Relaxed structures: Al

The crystal structure of Al was changed from fcc to P6/mmm, bcc or hcp. The composition was held, and the atoms and the lattice relaxed within each structure's symmetry.

Al (P6/mmm), unstable to distortion according to a learned potential, relaxed in PBEsol (Quantum ESPRESSO):
{"group": "P6/mmm", "cell": {"a": 4.601, "c": 2.749}, "sites": [["Al", "1a", 0, 0, 0], ["Al", "2d", "1/3", "2/3", 0.5]]}
